Relaxed structures: Nb4VN5

Biaxial strain was applied to Nb4VN5 in the (100) plane. Positive strain is tensile. Indices refer to the conventional cell of the ordered crystal (I4/mmm). On the cubic axes of the simpler crystal in which V and Nb aren't told apart, (100) is of the type {110}. The atoms and the rest of the lattice relaxed, so that the only stress is the imposed one.

Nb4VN5 (I4/mmm), spin-polarized, unstable to distortion according to a learned potential, relaxed in PBEsol:
{"group": "I4/mmm", "cell": {"a": 3.056, "c": 21.785}, "sites": [["N", "2b", 0, 0, 0.5], ["N", "4e", 0, 0, 0.0928], ["N", "4e", 0, 0, 0.2957], ["Nb", "4e", 0, 0, 0.193], ["Nb", "4e", 0, 0, 0.4005], ["V", "2a", 0, 0, 0]]}

Nb4VN5 (I4/mmm), +1% biaxial strain in the (100) plane, spin-polarized, relaxed in PBEsol:
{"group": "Immm", "cell": {"a": 3.027, "b": 3.086, "c": 22.002}, "sites": [["N", "2c", 0, 0, 0.5], ["N", "4i", 0, 0, 0.0925], ["N", "4i", 0, 0, 0.2954], ["Nb", "4i", 0, 0, 0.1924], ["Nb", "4i", 0, 0, 0.4003], ["V", "2a", 0, 0, 0]]}

Nb4VN5 (I4/mmm), +2% biaxial strain in the (100) plane, spin-polarized, relaxed in PBEsol:
{"group": "Immm", "cell": {"a": 3.001, "b": 3.117, "c": 22.22}, "sites": [["N", "2c", 0, 0, 0.5], ["N", "4i", 0, 0, 0.0924], ["N", "4i", 0, 0, 0.2953], ["Nb", "4i", 0, 0, 0.192], ["Nb", "4i", 0, 0, 0.4001], ["V", "2a", 0, 0, 0]]}

Nb4VN5 (I4/mmm), +3% biaxial strain in the (100) plane, spin-polarized, relaxed in PBEsol:
{"group": "Immm", "cell": {"a": 2.977, "b": 3.148, "c": 22.438}, "sites": [["N", "2c", 0, 0, 0.5], ["N", "4i", 0, 0, 0.0924], ["N", "4i", 0, 0, 0.2953], ["Nb", "4i", 0, 0, 0.1915], ["Nb", "4i", 0, 0, 0.4001], ["V", "2a", 0, 0, 0]]}

Nb4VN5 (I4/mmm), +3% biaxial strain in the (100) plane, other dimensions held, spin-polarized, relaxed in PBEsol:
{"group": "Immm", "cell": {"a": 3.056, "b": 3.148, "c": 22.438}, "sites": [["N", "2c", 0, 0, 0.5], ["N", "4i", 0, 0, 0.0926], ["N", "4i", 0, 0, 0.2958], ["Nb", "4i", 0, 0, 0.1918], ["Nb", "4i", 0, 0, 0.4003], ["V", "2a", 0, 0, 0]]}
